HfZr2VS8 (P3m1)

HfZr2VS8 was modelled from HfZr2TiS8 (P3m1; itself made from HfS2 by substitution) by replacing Ti by V.

Structure relaxed by rev-vdW-DF2 in the program VASP.

Computing times, on virtual CPUs of a shared server
Method | k-points | One run
rev-vdW-DF2 (VASP) | 8×8×1 | not given
TPSS (Quantum ESPRESSO) | 8×8×1 | 12 min on 8 CPUs
One run is the wall time to compute the 12-atom cell from scratch, at fixed geometry with those k-points, plus any analysis of its bands, orbitals and charges, which differs between methods.

A machine-learned potential finds that this structure, once disturbed, distorts and gains at least 11 meV per atom. The formation energy's elemental references include the S8 molecule. The spins were started parallel, and another order may lie lower.

Property | rev-vdW-DF2
Formation energy (eV/atom) | −1.491
Spin moment per atom (μB) | 0.08
Volume per atom (Å³) | 20.97

It has no band gap in rev-vdW-DF2.

data_HfZr2VS8
_symmetry_space_group_name_H-M 'P3m1'
_symmetry_Int_Tables_number 156
_cell_length_a 3.562
_cell_length_b 3.562
_cell_length_c 22.898
_cell_angle_alpha 90
_cell_angle_beta 90
_cell_angle_gamma 120
loop_
_atom_site_label
_atom_site_fract_x
_atom_site_fract_y
_atom_site_fract_z
S1 0.6667 0.3333 0.1933
S2 0.3333 0.6667 0.0703
S3 0.6667 0.3333 0.4284
S4 0.3333 0.6667 0.3068
S5 0.6667 0.3333 0.6844
S6 0.3333 0.6667 0.5598
S7 0.6667 0.3333 0.9413
S8 0.3333 0.6667 0.8157
V1 0 0 0.25
Zr1 0 0 0.4941
Zr2 0 0 0.75
Hf1 0 0 0.0058

Hf has 6 S at 2.53 Å; Zr has 6 S at 2.55 Å; V has 6 S at 2.43 Å.